Relaxed structures: WO3

A uniaxial stress strained WO3 along [110]. Positive strain is tensile. The atoms and the rest of the lattice relaxed, so that the only stress is the imposed one.

WO3 (P-421m), +0.5% uniaxial strain along [110], relaxed in r2SCAN:
{"group": "Cmm2", "cell": {"a": 10.685, "b": 10.746, "c": 3.891}, "sites": [["O", "4d", 0.2442, 0, 0.4909], ["O", "4e", 0, 0.2558, 0.509], ["O", "8f", 0.1217, 0.1272, 0.995], ["O", "8f", 0.1273, 0.3781, 0.005], ["W", "4d", 0.2305, 0, 0.9421], ["W", "4e", 0, 0.2694, 0.0579]]}

WO3 (P-421m), +0.5% uniaxial strain along [110], relaxed in PBEsol:
{"group": "Cmm2", "cell": {"a": 10.697, "b": 10.763, "c": 3.868}, "sites": [["O", "4d", 0.2449, 0, 0.4897], ["O", "4e", 0, 0.255, 0.5103], ["O", "8f", 0.1218, 0.1271, 0.9959], ["O", "8f", 0.1273, 0.378, 0.0041], ["W", "4d", 0.2315, 0, 0.9475], ["W", "4e", 0, 0.2683, 0.0525]]}

WO3 (P-421m), +1% uniaxial strain along [110], relaxed in r2SCAN:
{"group": "Cmm2", "cell": {"a": 10.678, "b": 10.8, "c": 3.879}, "sites": [["O", "4d", 0.2448, 0.5, 0.4912], ["O", "4e", 0, 0.2449, 0.5088], ["O", "8f", 0.1218, 0.3732, 0.995], ["O", "8f", 0.1272, 0.1221, 0.005], ["W", "4d", 0.23, 0.5, 0.9446], ["W", "4e", 0, 0.2303, 0.0554]]}

WO3 (P-421m), +1% uniaxial strain along [110], relaxed in PBEsol:
{"group": "Cmm2", "cell": {"a": 10.689, "b": 10.816, "c": 3.857}, "sites": [["O", "4d", 0.2456, 0.5, 0.4902], ["O", "4e", 0, 0.2456, 0.5098], ["O", "8f", 0.1218, 0.3731, 0.996], ["O", "8f", 0.1272, 0.1222, 0.0041], ["W", "4d", 0.231, 0.5, 0.9502], ["W", "4e", 0, 0.2313, 0.0497]]}

WO3 (P-421m), +1.5% uniaxial strain along [110], relaxed in r2SCAN:
{"group": "Cmm2", "cell": {"a": 10.673, "b": 10.853, "c": 3.868}, "sites": [["O", "4d", 0.2455, 0, 0.4917], ["O", "4e", 0, 0.2544, 0.5084], ["O", "8f", 0.1218, 0.1265, 0.995], ["O", "8f", 0.127, 0.3776, 0.005], ["W", "4d", 0.2295, 0, 0.947], ["W", "4e", 0, 0.27, 0.0529]]}

WO3 (P-421m), +1.5% uniaxial strain along [110], relaxed in PBEsol:
{"group": "Cmm2", "cell": {"a": 10.674, "b": 10.87, "c": 3.849}, "sites": [["O", "4d", 0.2463, 0, 0.4907], ["O", "4e", 0, 0.2538, 0.5093], ["O", "8f", 0.1219, 0.1265, 0.996], ["O", "8f", 0.1271, 0.3775, 0.004], ["W", "4d", 0.2307, 0, 0.9525], ["W", "4e", 0, 0.2688, 0.0475]]}

WO3 (P-421m), +1.5% uniaxial strain along [110], other dimensions held, relaxed in r2SCAN:
{"group": "Cmm2", "cell": {"a": 10.693, "b": 10.853, "c": 3.902}, "sites": [["O", "4d", 0.2447, 0, 0.4935], ["O", "4e", 0, 0.2552, 0.5065], ["O", "8f", 0.122, 0.1265, 0.9949], ["O", "8f", 0.127, 0.3775, 0.0052], ["W", "4d", 0.2299, 0, 0.9438], ["W", "4e", 0, 0.2697, 0.0561]]}

WO3 (P-421m), +1.5% uniaxial strain along [110], other dimensions held, relaxed in PBEsol:
{"group": "Cmm2", "cell": {"a": 10.709, "b": 10.87, "c": 3.878}, "sites": [["O", "4d", 0.2455, 0, 0.4922], ["O", "4e", 0, 0.2544, 0.5078], ["O", "8f", 0.122, 0.1264, 0.9959], ["O", "8f", 0.127, 0.3775, 0.0042], ["W", "4d", 0.2308, 0, 0.9495], ["W", "4e", 0, 0.2688, 0.0503]]}
